Relaxed structures: Ni3O4

Shear strain was applied to Ni3O4 between [001] and [110]. The strain is the decrease of the right angle between them, in hundredths of a radian. Only the atoms relaxed in the strained cells.

Ni3O4 (Fd-3m), +1.2% shear strain between [001] and [110], relaxed in PBEsol (VASP):
{"group": "C2/m", "cell": {"a": 9.758, "b": 5.666, "c": 5.666, "beta": 124.81}, "sites": [["Ni", "2a", 0, 0, 0], ["Ni", "2c", 0, 0, 0.5], ["Ni", "4f", 0.25, 0.25, 0.5], ["Ni", "4i", 0.1249, 0.5, 0.8774], ["O", "4i", 0.2394, 0, 0.7186], ["O", "4i", 0.2401, 0, 0.2604], ["O", "8j", 0.0102, 0.2295, 0.2599]]}

Ni3O4 (Fd-3m), +2.4% shear strain between [001] and [110], relaxed in PBEsol (VASP):
{"group": "C2/m", "cell": {"a": 9.702, "b": 5.666, "c": 5.666, "beta": 124.35}, "sites": [["Ni", "2b", 0, 0.5, 0], ["Ni", "2d", 0, 0.5, 0.5], ["Ni", "4e", 0.25, 0.25, 0], ["Ni", "4i", 0.1249, 0, 0.3798], ["O", "4i", 0.2395, 0.5, 0.218], ["O", "4i", 0.2401, 0.5, 0.7596], ["O", "8j", 0.0102, 0.2706, 0.7599]]}

Ni3O4 (Fd-3m), +3.6% shear strain between [001] and [110], relaxed in PBEsol (VASP):
{"group": "C2/m", "cell": {"a": 9.647, "b": 5.666, "c": 5.667, "beta": 123.88}, "sites": [["Ni", "2b", 0, 0.5, 0], ["Ni", "2d", 0, 0.5, 0.5], ["Ni", "4e", 0.25, 0.25, 0], ["Ni", "4i", 0.1247, 0, 0.3821], ["O", "4i", 0.2393, 0.5, 0.2174], ["O", "4i", 0.2403, 0.5, 0.7592], ["O", "8j", 0.0103, 0.2706, 0.7598]]}
